Crystal record: V2CrGaO6 (R3)

The starting structure is a calculated one from the Alexandria database (agm004950506).

VASP relaxed the cell in PBEsol, with PBE PAW potentials (O, V_sv, Cr_pv, Ga_d), a 520 eV cutoff, Gaussian smearing of 0.1 eV. A copy was also relaxed with the machine-learned potential PET-OMat-S and r2SCAN (VASP).

Computing times, on virtual CPUs of a shared Intel Xeon server
Method | k-points | One run
PBEsol (VASP) | 7×7×7 | 2 min on 6 CPUs
r2SCAN (VASP) | 7×7×7 | 5.2 min on 16 CPUs
mBEEF (VASP) | 7×7×7 | 9.7 min on 6 CPUs
HSE12s (VASP) | 4×4×4 | 49 min on 16 CPUs
PET-OMat-S | n/a | under 1 s on 1 CPU
One run is the wall time to compute the 10-atom cell from scratch, at fixed geometry with those k-points, plus any analysis of its bands, orbitals and charges, which differs between methods.

Optical values are for the mean permittivity over polarisations, from direct transitions, broadened by 0.1 eV or more, and lack excitons, local fields and phonons. They have a k-mesh of their own (10×10×10), which can leave them a few per cent off. In tests on transparent crystals, the index at 589 nm was typically 11% too high in PBEsol and 6% too high in r2SCAN. Where d or f shells are partly filled, semilocal DFT can put their empty levels several eV too low, or make an insulator a metal, and the spectrum is then far off. Bulk V2CrGaO6 was computed with one antiparallel order, which can lower its symmetry. At its relaxed geometry under PBEsol, the parallel order ends about 165 meV per magnetic atom higher, and no other order was tried.

Property | PBEsol | PET-OMat-S | r2SCAN
Band gap (eV) | 0.00 | n/a | 0.27
Formation energy (eV/atom) | −2.137 | n/a | −2.442
Spin moment per atom (μB) | 0.10 | n/a | 0.10
Volume per atom (Å³) | 9.66 | 10.50 | 9.93
Reflectance at 589 nm (%) | 25.9 | n/a | 17.9

It has no band gap in PBEsol, and the states at the Fermi level are mainly V d. The hybrid HSE06 in the program VASP has no result, as it failed a test of convergence. PBEsol+DMFT in the program w2dynamics has no result, as it moved more charge than its fixed density allows.

At 0 K, PET-OMat-S finds no imaginary vibration in a supercell of 80 atoms.

data_V2CrGaO6
_symmetry_space_group_name_H-M 'R3'
_symmetry_Int_Tables_number 146
_cell_length_a 4.941
_cell_length_b 4.941
_cell_length_c 13.706
_cell_angle_alpha 90
_cell_angle_beta 90
_cell_angle_gamma 120
loop_
_atom_site_label
_atom_site_fract_x
_atom_site_fract_y
_atom_site_fract_z
O1 0.0202 0.3562 0.0586
O2 0.3521 0.3294 0.226
V1 0 0 0.2955
V2 0 0 0.799
Cr1 0 0 0.4869
Ga1 0 0 0.9975